Relaxed structures: SbSe23Cl12

A second Sb atom was put on Se sites at different distances from the first, in Sb-doped Se2Cl. All runs used one cell of 36 atoms, in which the atoms and the lattice relaxed.

SbSe23Cl12 (Cm), relaxed in rVV10:
{"group": "Cm", "cell": {"a": 14.233, "b": 11.018, "c": 12.751, "beta": 111.12}, "sites": [["Cl", "2a", 0.1734, 0, 0.6401], ["Cl", "2a", 0.1738, 0.5, 0.1335], ["Cl", "2a", 0.4786, 0.5, 0.8512], ["Cl", "2a", 0.4974, 0, 0.3617], ["Cl", "4b", 0.1717, 0.3367, 0.6368], ["Cl", "4b", 0.179, 0.1622, 0.1427], ["Cl", "4b", 0.4873, 0.1716, 0.8601], ["Cl", "4b", 0.4979, 0.3434, 0.3803], ["Sb", "2a", 0.458, 0, 0.0329], ["Se", "2a", 0.2126, 0.5, 0.8054], ["Se", "2a", 0.2175, 0, 0.3033], ["Se", "2a", 0.228, 0.5, 0.4503], ["Se", "2a", 0.2408, 0, 0.9497], ["Se", "2a", 0.4286, 0.5, 0.5475], ["Se", "2a", 0.4455, 0, 0.6816], ["Se", "2a", 0.4493, 0.5, 0.2132], ["Se", "4b", 0.2151, 0.1668, 0.8069], ["Se", "4b", 0.2157, 0.3311, 0.3112], ["Se", "4b", 0.2343, 0.3327, 0.9496], ["Se", "4b", 0.2371, 0.1678, 0.452], ["Se", "4b", 0.43, 0.3386, 0.057], ["Se", "4b", 0.433, 0.1662, 0.544], ["Se", "4b", 0.4476, 0.3355, 0.6902], ["Se", "4b", 0.4495, 0.1673, 0.184]]}

SbSe23Cl12 (Cm), relaxed in r2SCAN+D3(BJ):
{"group": "Cm", "cell": {"a": 14.702, "b": 10.812, "c": 12.947, "beta": 114.06}, "sites": [["Cl", "2a", 0.0227, 0.5, 0.3726], ["Cl", "2a", 0.1556, 0.5, 0.1256], ["Cl", "2a", 0.1751, 0, 0.6471], ["Cl", "2a", 0.478, 0.5, 0.8408], ["Cl", "4b", 0.0009, 0.1519, 0.3687], ["Cl", "4b", 0.1679, 0.3421, 0.646], ["Cl", "4b", 0.1824, 0.1551, 0.1547], ["Cl", "4b", 0.4937, 0.1714, 0.8498], ["Sb", "2a", 0.4624, 0, 0.0268], ["Se", "2a", 0.2109, 0.5, 0.8058], ["Se", "2a", 0.2161, 0, 0.2952], ["Se", "2a", 0.2202, 0.5, 0.4577], ["Se", "2a", 0.2434, 0, 0.949], ["Se", "2a", 0.4148, 0.5, 0.5434], ["Se", "2a", 0.4469, 0, 0.6784], ["Se", "2a", 0.4518, 0.5, 0.2255], ["Se", "4b", 0.2151, 0.1639, 0.8106], ["Se", "4b", 0.2161, 0.3333, 0.3262], ["Se", "4b", 0.2371, 0.3295, 0.952], ["Se", "4b", 0.2433, 0.1721, 0.4578], ["Se", "4b", 0.4195, 0.3359, 0.0506], ["Se", "4b", 0.427, 0.1661, 0.5421], ["Se", "4b", 0.4482, 0.3366, 0.6875], ["Se", "4b", 0.4499, 0.1638, 0.1701]]}

SbSe11Cl6 (P1), close pair, relaxed in rVV10:
36
Lattice="3.1258 5.4881 6.5231 -3.0541 5.5537 -6.6164 -12.5635 -0.0914 1.1832" pbc="T T T"
Se -3.033 5.564 -5.343
Se -11.001 5.496 -4.218
Cl -6.823 5.375 -3.832
Cl -2.757 5.444 -2.101
Cl -2.796 1.817 -1.954
Cl -2.623 9.144 -1.915
Cl -8.953 7.406 -1.559
Cl -8.947 3.581 -1.426
Se -4.571 3.574 -1.24
Se -4.658 7.251 -1.198
Se -6.385 5.474 -0.921
Se -10.756 9.182 -0.783
Se -10.799 1.781 -0.563
Se -6.238 1.756 -0.574
Se -10.828 5.483 -0.601
Se -6.213 9.175 -0.6
Se -12.493 7.299 -0.308
Se -12.45 3.694 0.071
Se -0.031 7.485 1.037
Sb -2.318 5.336 1.187
Se -1.581 9.271 1.565
Se -1.54 1.799 1.688
Sb 0.282 3.787 1.734
Se -6.298 5.468 1.68
Se -6.153 9.071 1.946
Se -6.188 1.827 1.982
Se -7.894 3.645 2.217
Se -7.957 7.341 2.228
Cl -3.568 3.704 2.701
Cl -3.228 7.072 2.757
Cl -9.798 1.711 3.035
Cl -9.864 5.531 3.006
Cl -9.675 9.225 2.97
Cl -5.914 5.449 5.093
Se -1.428 5.407 5.507
Se -9.374 5.484 6.346

SbSe11Cl6 (P1), close pair, relaxed in r2SCAN+D3(BJ):
36
Lattice="3.338 5.3693 6.6443 -3.2452 5.4704 -6.7781 -12.6845 -0.1197 0.8801" pbc="T T T"
Se -3.088 5.521 -5.667
Se -11.276 5.324 -4.488
Cl -12.889 3.741 -3.76
Cl -6.927 5.319 -3.765
Cl -3.059 5.286 -2.266
Cl -2.755 8.963 -2.122
Cl -2.995 1.852 -1.998
Cl -9.233 7.378 -1.941
Cl -9.146 3.49 -1.671
Se -4.691 3.448 -1.469
Se -4.843 7.044 -1.381
Se -6.574 5.393 -1.206
Se -10.881 8.964 -1.192
Se -11.009 5.339 -0.862
Se -10.995 1.743 -0.823
Se -6.397 1.661 -0.77
Se -6.353 8.971 -0.725
Se -12.62 7.129 -0.625
Se -12.561 3.648 -0.11
Se 0.169 7.414 0.917
Sb -2.293 5.064 1.236
Se -6.3 5.341 1.37
Se -1.332 9.111 1.432
Se -6.239 1.813 1.656
Se -1.353 1.77 1.699
Se -6.171 8.879 1.712
Sb 0.359 3.774 1.837
Se -7.84 3.539 1.977
Se -7.871 7.098 2.055
Cl -3.012 6.899 2.623
Cl -3.515 3.593 2.72
Cl -9.736 1.646 2.881
Cl -9.769 5.479 2.863
Cl -5.987 5.319 4.952
Se -1.456 5.212 5.525
Se -9.354 5.423 6.174

SbSe11Cl6 (P1), middle pair, relaxed in rVV10:
36
Lattice="3.0845 5.5232 6.2676 -3.0844 5.5229 -6.2672 -12.8542 -0.0001 1.3044" pbc="T T T"
Se -3.278 5.524 -4.908
Se -11.22 5.523 -3.93
Cl -7.392 5.523 -3.853
Cl -2.715 1.879 -1.804
Cl -2.716 9.167 -1.8
Cl -2.83 5.524 -1.712
Cl -9.188 3.659 -1.128
Se -4.693 3.708 -1.069
Se -4.69 7.336 -1.066
Cl -9.189 7.388 -1.127
Se -6.392 1.827 -0.619
Se -6.39 9.219 -0.611
Se -11.129 1.834 -0.507
Se -11.124 5.523 -0.475
Se -6.328 5.522 -0.541
Se -11.128 9.211 -0.507
Se -12.762 3.693 -0.001
Se -12.761 7.354 -0.003
Se -1.784 1.805 1.639
Sb 0.284 3.608 1.626
Se -1.525 5.522 1.631
Sb 0.285 7.437 1.626
Se -1.783 9.241 1.642
Se -6.343 1.847 2.115
Se -6.342 9.198 2.118
Se -6.27 5.522 2.153
Se -8.007 3.703 2.271
Se -8.007 7.343 2.269
Cl -3.953 3.616 2.46
Cl -3.947 7.431 2.465
Cl -10.116 1.787 2.837
Cl -10.121 9.26 2.839
Cl -10.341 5.523 2.973
Cl -6.076 5.524 5.13
Se -1.706 5.522 5.179
Se -9.697 5.523 6.171

SbSe11Cl6 (Cm), far pair, relaxed in rVV10:
{"group": "Cm", "cell": {"a": 14.418, "b": 11.176, "c": 12.924, "beta": 111.2}, "sites": [["Cl", "2a", 0.0028, 0.5, 0.3653], ["Cl", "2a", 0.16, 0.5, 0.1201], ["Cl", "2a", 0.2755, 0, 0.6612], ["Cl", "2a", 0.4628, 0.5, 0.8417], ["Cl", "4b", 0.0149, 0.1483, 0.3753], ["Cl", "4b", 0.1702, 0.1581, 0.1412], ["Cl", "4b", 0.1734, 0.3435, 0.6505], ["Cl", "4b", 0.4842, 0.1707, 0.8549], ["Sb", "2a", 0.4343, 0, 0.038], ["Sb", "2a", 0.4661, 0, 0.7118], ["Se", "2a", 0.2034, 0.5, 0.8017], ["Se", "2a", 0.2197, 0, 0.299], ["Se", "2a", 0.2232, 0.5, 0.4372], ["Se", "2a", 0.2244, 0, 0.9652], ["Se", "2a", 0.4209, 0.5, 0.5338], ["Se", "2a", 0.4543, 0.5, 0.219], ["Se", "4b", 0.2139, 0.3343, 0.302], ["Se", "4b", 0.2176, 0.1673, 0.8305], ["Se", "4b", 0.2258, 0.328, 0.9582], ["Se", "4b", 0.2453, 0.1733, 0.4456], ["Se", "4b", 0.4176, 0.3358, 0.0579], ["Se", "4b", 0.4299, 0.1838, 0.5292], ["Se", "4b", 0.4404, 0.341, 0.6703], ["Se", "4b", 0.443, 0.1687, 0.1874]]}

SbSe11Cl6 (Cm), far pair, relaxed in r2SCAN+D3(BJ):
{"group": "Cm", "cell": {"a": 14.475, "b": 11.171, "c": 13.481, "beta": 111.92}, "sites": [["Cl", "2a", 0.0205, 0.5, 0.3742], ["Cl", "2a", 0.1445, 0.5, 0.1123], ["Cl", "2a", 0.2872, 0, 0.6558], ["Cl", "2a", 0.4631, 0.5, 0.8227], ["Cl", "4b", 0.1774, 0.1472, 0.1651], ["Cl", "4b", 0.1788, 0.3537, 0.6756], ["Cl", "4b", 0.4848, 0.1622, 0.8373], ["Cl", "4b", 0.4969, 0.3554, 0.3503], ["Sb", "2a", 0.4484, 0, 0.0344], ["Sb", "2a", 0.4688, 0, 0.7074], ["Se", "2a", 0.2068, 0.5, 0.8055], ["Se", "2a", 0.2134, 0.5, 0.441], ["Se", "2a", 0.2167, 0, 0.2952], ["Se", "2a", 0.2318, 0, 0.971], ["Se", "2a", 0.4149, 0.5, 0.5341], ["Se", "2a", 0.4495, 0.5, 0.2203], ["Se", "4b", 0.2133, 0.34, 0.3193], ["Se", "4b", 0.2177, 0.1582, 0.8433], ["Se", "4b", 0.2323, 0.3152, 0.9624], ["Se", "4b", 0.2464, 0.1869, 0.4486], ["Se", "4b", 0.4128, 0.3261, 0.0518], ["Se", "4b", 0.4231, 0.1931, 0.5266], ["Se", "4b", 0.4393, 0.344, 0.6623], ["Se", "4b", 0.4443, 0.1637, 0.1704]]}
